Relaxed structures: MgGe2PbO5

In MgGe2PbO5 at 0.5 GPa, every Pb atom was replaced by Si, Ti, Hf or W. Each began in the structure of MgGe2PbO5, and the atoms and the lattice relaxed at 0.5 GPa within its symmetry.

MgGe2SiO5 (P3m1), at 0.5 GPa, relaxed in rVV10:
{"group": "P3m1", "cell": {"a": 3.009, "c": 15.198}, "sites": [["Ge", "1b", "1/3", "2/3", 0.8402], ["Ge", "1c", "2/3", "1/3", 0.1011], ["Mg", "1a", 0, 0, 0.6092], ["O", "1a", 0, 0, 0.0331], ["O", "1b", "1/3", "2/3", 0.2978], ["O", "1b", "1/3", "2/3", 0.5842], ["O", "1c", "2/3", "1/3", 0.4076], ["O", "1c", "2/3", "1/3", 0.771], ["Si", "1a", 0, 0, 0.3557]]}

MgGe2TiO5 (P3m1), at 0.5 GPa, relaxed in rVV10:
{"group": "P3m1", "cell": {"a": 3.13, "c": 14.959}, "sites": [["Ge", "1b", "1/3", "2/3", 0.8423], ["Ge", "1c", "2/3", "1/3", 0.0984], ["Mg", "1a", 0, 0, 0.6079], ["O", "1a", 0, 0, 0.0332], ["O", "1b", "1/3", "2/3", 0.2865], ["O", "1b", "1/3", "2/3", 0.5936], ["O", "1c", "2/3", "1/3", 0.4098], ["O", "1c", "2/3", "1/3", 0.7769], ["Ti", "1a", 0, 0, 0.3514]]}

MgGe2HfO5 (P3m1), at 0.5 GPa, relaxed in rVV10:
{"group": "P3m1", "cell": {"a": 3.249, "c": 14.83}, "sites": [["Ge", "1b", "1/3", "2/3", 0.8417], ["Ge", "1c", "2/3", "1/3", 0.0895], ["Hf", "1a", 0, 0, 0.3494], ["Mg", "1a", 0, 0, 0.6144], ["O", "1a", 0, 0, 0.0286], ["O", "1b", "1/3", "2/3", 0.2801], ["O", "1b", "1/3", "2/3", 0.6027], ["O", "1c", "2/3", "1/3", 0.4123], ["O", "1c", "2/3", "1/3", 0.7812]]}

MgGe2WO5 (P3m1), at 0.5 GPa, relaxed in rVV10:
{"group": "P3m1", "cell": {"a": 3.122, "c": 15.199}, "sites": [["Ge", "1b", "1/3", "2/3", 0.8407], ["Ge", "1c", "2/3", "1/3", 0.0948], ["Mg", "1a", 0, 0, 0.6088], ["O", "1a", 0, 0, 0.0306], ["O", "1b", "1/3", "2/3", 0.2792], ["O", "1b", "1/3", "2/3", 0.5951], ["O", "1c", "2/3", "1/3", 0.4219], ["O", "1c", "2/3", "1/3", 0.7762], ["W", "1a", 0, 0, 0.3527]]}
